Relaxed structures: Bi3Se4

In a sheet of Bi3Se4, every Bi atom was replaced by Y or Nb. Each began in the structure of Bi3Se4, and the atoms and the in-plane lattice relaxed within its symmetry.

A sheet of Y3Se4, relaxed in PBE (VASP):
7
Lattice="4.1133 0 0 -2.0566 3.5622 0 0 0 24.3736" pbc="T T F"
Se 0 0 7.238
Y 0 2.375 8.64
Se 2.057 1.187 10.504
Y 0 0 12.187
Se 0 2.375 13.87
Y 2.057 1.187 15.734
Se 0 0 17.136

A sheet of Nb3Se4, unstable to distortion according to a learned potential, relaxed in PBE (VASP):
7
Lattice="3.3188 0 0 -1.6594 2.8742 0 0 0 23.5458" pbc="T T F"
Se 0 0 6.134
Nb 0 1.916 7.873
Se 1.659 0.958 9.884
Nb 0 0 11.773
Se 0 1.916 13.662
Nb 1.659 0.958 15.673
Se 0 0 17.412

A sheet of Nb3Se4, held on the lattice of Bi3Se4, relaxed in PBE (VASP):
7
Lattice="4.3508 0 0 -2.1754 3.7679 0 0 0 22.8894" pbc="T T F"
Se 0 0 8.593
Nb 0 2.512 9.64
Se 2.175 1.256 10.575
Nb 0 0 11.445
Se 0 2.512 12.314
Nb 2.175 1.256 13.249
Se 0 0 14.296
